Computed properties of CaSnP2 (I-42d)

CaSnP2 was built from CaSnN2 (I-42d) by replacing N by P.

Method
We optimised the atoms and lattice with plane-wave r2SCAN in our DFT code, keeping the symmetry. For comparison we relaxed it with the hybrid HSE06 (our DFT code) and PBEsol (our DFT code).

Computing times, on virtual CPUs of a shared AMD EPYC server
Method | k-points | One run
r2SCAN (our DFT code) | 6×6×6 | 55 s on 1 CPU
r2SCAN (VASP) | 6×6×6 | not given
PBEsol (our DFT code) | 6×6×6 | 27 s on 1 CPU
DSH (our DFT code) | 4×4×4 | 64 s on 2 CPUs
HSE06 (our DFT code) | 3×3×3 | 52 s on 1 CPU
One run is the wall time to compute the 8-atom cell from scratch, at fixed geometry with those k-points, plus any analysis of its bands, orbitals and charges, which differs between methods. One run of DSH (our DFT code) leaves out the run for its permittivity. Semilocal runs correct the energies, forces and stresses of HSE06 (our DFT code) for a coarse k-mesh, and a single run's time leaves them out.

A machine-learned potential finds that this structure, once disturbed, distorts and gains at least 34 meV per atom. The formation energy's elemental references include orthorhombic P. The HSE06 k-mesh is coarse, which can put its gap about 0.05 eV off.

Properties
Property | r2SCAN | HSE06 | PBEsol
Band gap (eV) | 1.63 | 2.12 | 1.12
Formation energy (eV/atom) | −0.605 | −0.555 | −0.484
Volume per atom (Å³) | 26.94 | 27.13 | 25.82
Mean static permittivity | 14.7 | n/a | n/a
Harmonic-mean electron mass (m_e) | 0.679 | 0.609 | 0.703
Harmonic-mean hole mass (m_e) | 0.49 | 0.46 | 0.38

In r2SCAN the gap is indirect; the valence edge is mainly P p; the conduction edge is mainly P p, Sn s and Ca d.

Stability
At 0 K, r2SCAN finds no imaginary vibration at the zone centre, though PBEsol finds it unstable against strain.

Structure
The crystal is tetragonal (I-42d). Its primitive cell in fractional coordinates:
a, b, c = 6.685, 6.685, 6.685 Å; α, β, γ = 118.6°, 118.6°, 92.44°
P 0.5821 0.625 0.4571
P 0.375 0.8321 0.9571
P 0.1679 0.125 0.5429
P 0.875 0.4179 0.0429
Ca 0.75 0.25 0.5
Ca 0 0 0
Sn 0.25 0.75 0.5
Sn 0.5 0.5 0

Ca has 4 P at 2.87 Å; Sn has 4 P at 2.50 Å.